Monoclinic Cu3GeO4 from first principles

This crystal was modelled from Sn3GeO4 (C2/m; itself made from SnO by substitution) by replacing Sn by Cu.

Method
rev-vdW-DF2: plane-wave DFT (VASP), gave the structure

Computing times, on virtual CPUs of a shared server
Method | k-points | One run
rev-vdW-DF2 (VASP) | 8×8×2 | 2.7 min on 12 CPUs
r2SCAN+rVV10 (VASP) | 8×8×2 | 11 min on 16 CPUs
One run is the wall time to compute the 16-atom cell from scratch, at fixed geometry with those k-points, plus any analysis of its bands, orbitals and charges, which differs between methods.

The cell's proportions changed by 50% as it relaxed. A machine-learned potential finds that this structure, once disturbed, distorts and gains at least 13 meV per atom. The density of states is a broadened average over interpolated bands, and can be 20% or more from the value at the Fermi level itself.

Structure
data_Cu3GeO4
_symmetry_space_group_name_H-M 'C2/m'
_symmetry_Int_Tables_number 12
_cell_length_a 5.4
_cell_length_b 5.37
_cell_length_c 13.727
_cell_angle_alpha 90
_cell_angle_beta 96.17
_cell_angle_gamma 90
loop_
_atom_site_label
_atom_site_fract_x
_atom_site_fract_y
_atom_site_fract_z
O1 0.0379 0.2458 0.1566
O2 0.345 0.2493 0.3853
Ge1 0.7875 0 0.085
Cu1 0.3009 0 0.1834
Cu2 0.0862 0 0.3573
Cu3 0.3962 0 0.5876

Properties
Property | rev-vdW-DF2
Formation energy (eV/atom) | −0.720
Volume per atom (Å³) | 12.37
Density of states within 0.4 eV of E_F (states/eV per atom) | 0.40

It has no band gap in rev-vdW-DF2, and the states at the Fermi level are mainly Cu d and O p.